Relaxed structures: ScAlO3

Biaxial strain was applied to ScAlO3 in the (0001) plane. Positive strain is tensile. Indices refer to the conventional cell of the ordered crystal (R3c). The atoms and the rest of the lattice relaxed, so that the only stress is the imposed one.

ScAlO3 (R3c), relaxed in LDA (Quantum ESPRESSO):
{"group": "R3c", "cell": {"a": 5.025, "c": 13.015}, "sites": [["Al", "6a", 0, 0, 0.3509], ["O", "18b", 0.0618, 0.3483, 0.4217], ["Sc", "6a", 0, 0, 0.1339]]}

ScAlO3 (R3c), -1.6% biaxial strain in the (0001) plane, relaxed in LDA (Quantum ESPRESSO):
{"group": "R3c", "cell": {"a": 4.945, "c": 13.195}, "sites": [["Al", "6a", 0, 0, 0.1499], ["O", "18b", 0.0141, 0.395, 0.9118], ["Sc", "6a", 0, 0, 0.3647]]}

ScAlO3 (R3c), -0.8% biaxial strain in the (0001) plane, relaxed in LDA (Quantum ESPRESSO):
{"group": "R3c", "cell": {"a": 4.985, "c": 13.103}, "sites": [["Al", "6a", 0, 0, 0.1495], ["O", "18b", 0.0146, 0.3951, 0.9117], ["Sc", "6a", 0, 0, 0.3654]]}

ScAlO3 (R3c), +0.8% biaxial strain in the (0001) plane, relaxed in LDA (Quantum ESPRESSO):
{"group": "R3c", "cell": {"a": 5.065, "c": 12.93}, "sites": [["Al", "6a", 0, 0, 0.1487], ["O", "18b", 0.0154, 0.3951, 0.9115], ["Sc", "6a", 0, 0, 0.3667]]}

ScAlO3 (R3c), +1.6% biaxial strain in the (0001) plane, relaxed in LDA (Quantum ESPRESSO):
{"group": "R3c", "cell": {"a": 5.106, "c": 12.847}, "sites": [["Al", "6a", 0, 0, 0.1483], ["O", "18b", 0.0158, 0.3952, 0.9114], ["Sc", "6a", 0, 0, 0.3674]]}

ScAlO3 (R3c), +1.6% biaxial strain in the (0001) plane, other dimensions held, relaxed in LDA (Quantum ESPRESSO):
{"group": "R3c", "cell": {"a": 5.106, "c": 13.015}, "sites": [["Al", "6a", 0, 0, 0.1485], ["O", "18b", 0.0159, 0.3942, 0.9119], ["Sc", "6a", 0, 0, 0.3658]]}
